Computed properties of La8PtAu2 (C2/m)

The starting structure is a calculated one from the Alexandria database (agm003526946).

Method
We optimised the atoms and lattice with plane-wave r2SCAN in our DFT code, keeping the symmetry. We then ran the hybrid HSE06 (our DFT code) on the result. For comparison we relaxed it with PBEsol (our DFT code).

Computing times, on virtual CPUs of a shared AMD EPYC server
Method | k-points | One run
r2SCAN (our DFT code) | 7×5×7 | 2 min on 4 CPUs
r2SCAN (VASP) | 7×5×7 | not given
PBEsol (our DFT code) | 7×5×7 | 2.5 min on 2 CPUs
r2SCAN+D3(BJ) (our DFT code) | 7×5×7 | 74 s on 2 CPUs
HSE06 (our DFT code) | 7×5×7 | 62 s on 16 CPUs
HSE12s (our DFT code) | 7×5×7 | 65 s on 16 CPUs
One run is the wall time to compute the 11-atom cell from scratch, at fixed geometry with those k-points, plus any analysis of its bands, orbitals and charges, which differs between methods.

HSE06 tends to make a metal's bands too wide and its moments too large, so a GGA is often nearer to measurement. The density of states is a broadened average over interpolated bands, and can be 20% or more from the value at the Fermi level itself.

Properties
Property | r2SCAN | HSE06 | PBEsol
Formation energy (eV/atom) | −0.567 | n/a | −0.485
Volume per atom (Å³) | 30.86 | n/a | 28.95
Bulk modulus (GPa) | n/a | n/a | 46
Density of states within 0.4 eV of E_F (states/eV per atom) | 0.96 | 0.77 | 1.05
Shear modulus (GPa) | n/a | n/a | 16

It has no band gap in r2SCAN. It has none in HSE06 or HSE12s either.

Stability
At 0 K, PBEsol finds no imaginary vibration at the zone centre, though the machine-learned potential PET-MAD-S 1.6 finds it unstable, with imaginary vibration at the zone centre (down to 35i cm⁻¹).

Structure
The crystal is monoclinic (C2/m). Its primitive cell in POSCAR format:
La8PtAu2
1.0
0 5.2614 0
-2.3122 0 6.6656
9.6737 -2.6307 0.0163
La Pt Au
8 1 2
Direct
0.09 0.4619 0.1799
0.91 0.5381 0.8201
0.1698 0.0124 0.3396
0.8302 0.9876 0.6604
0.2965 0.6531 0.5931
0.7035 0.3469 0.4069
0.4774 0.2015 0.9548
0.5226 0.7985 0.0452
0 0 0
0.3297 0.2571 0.6594
0.6703 0.7429 0.3406